Relaxed structures: ScAl2N3

In ScAl2N3, one Sc atom in 6 (site 2 of 2) was replaced by Mg, Y or Er. All runs used one cell of 36 atoms, in which the atoms and the lattice relaxed.

ScAl2N3 (Cm), relaxed in PBEsol (VASP):
{"group": "Cm", "cell": {"a": 11.622, "b": 3.241, "c": 7.606, "beta": 102.77}, "sites": [["Al", "2a", 0.1091, 0.5, 0.7205], ["Al", "2a", 0.279, 0, 0.0495], ["Al", "2a", 0.3893, 0.5, 0.777], ["Al", "2a", 0.4465, 0.5, 0.3972], ["N", "2a", 0.0916, 0, 0.5782], ["N", "2a", 0.1554, 0, 0.1717], ["N", "2a", 0.2603, 0.5, 0.9033], ["N", "2a", 0.3294, 0.5, 0.5311], ["N", "2a", 0.4178, 0, 0.2503], ["N", "2a", 0.4767, 0, 0.8351], ["Sc", "2a", 0.0533, 0.5, 0.1047], ["Sc", "2a", 0.2316, 0, 0.4415]]}

Mg substituting for Sc (site 2 of 2) in ScAl2N3 (Cm), 1 in 6, spin-polarized, relaxed in PBEsol (VASP):
36
Lattice="-5.8272 4.8356 -0.0568 5.8272 4.8356 0.0568 1.8083 0 -7.3862" pbc="T T T"
Al 4.959 3.224 -6.954
Al -0.849 4.844 -7.046
Al 4.978 6.439 -6.989
Sc 2.236 1.62 -6.596
Sc 2.236 4.828 -6.596
Sc 2.271 8.059 -6.611
N -2.497 4.85 -6.161
N 3.303 3.224 -6.091
N 3.33 6.433 -6.104
N 0.45 8.059 -5.578
N 0.395 1.604 -5.536
N 0.395 4.844 -5.536
Al 0.453 3.224 -4.457
Al 0.462 6.482 -4.459
Al 6.289 4.801 -4.402
Sc -2.119 4.874 -4.157
Mg 3.605 3.224 -4.091
Sc 3.708 6.409 -4.1
N -1.16 3.224 -3.496
N -1.134 6.497 -3.487
N 4.693 4.786 -3.43
N -3.986 4.837 -3.167
N 1.775 3.224 -3.081
N 1.841 6.446 -3.11
Al 1.782 1.611 -2.051
Al 1.782 4.836 -2.051
Al 1.793 8.059 -2.057
Al -0.891 3.224 -1.671
Al -0.893 6.476 -1.66
Al 4.935 4.807 -1.603
N 0.021 1.603 -1.236
N 0.021 4.844 -1.236
N 0.058 8.059 -1.221
N -2.604 3.224 -0.739
N 3.216 4.828 -0.685
N -2.612 6.454 -0.742

Y substituting for Sc (site 2 of 2) in ScAl2N3 (Cm), 1 in 6, relaxed in PBEsol (VASP):
36
Lattice="-5.8521 4.8775 -0.0671 5.8521 4.8775 0.0671 1.8036 0 -7.4342" pbc="T T T"
Al 4.986 3.252 -7.07
Al -0.875 4.874 -7.095
Al 4.977 6.507 -7.028
Sc 2.224 1.618 -6.66
Sc 2.224 4.885 -6.66
Sc 2.229 8.129 -6.642
N 3.301 3.252 -6.273
N -2.537 4.875 -6.206
N 3.315 6.506 -6.139
N 0.396 1.64 -5.589
N 0.396 4.863 -5.589
N 0.373 8.129 -5.575
Al 0.428 3.252 -4.477
Al 0.484 6.475 -4.484
Al 6.336 4.906 -4.417
Sc -2.141 4.859 -4.181
Y 3.722 3.252 -4.141
Sc 3.711 6.522 -4.114
N -1.167 3.252 -3.498
N -1.089 6.414 -3.49
N 4.763 4.967 -3.423
N -4.009 4.882 -3.182
N 1.75 3.252 -3.076
N 1.843 6.498 -3.115
Al 1.782 8.129 -2.058
Al 1.758 1.621 -2.042
Al 1.758 4.882 -2.042
Al -0.887 3.252 -1.669
Al -0.885 6.486 -1.663
Al 4.967 4.894 -1.596
N 0.021 1.625 -1.217
N 0.021 4.878 -1.217
N 0.023 8.129 -1.229
N -2.626 3.252 -0.752
N -2.617 6.494 -0.765
N 3.235 4.886 -0.698
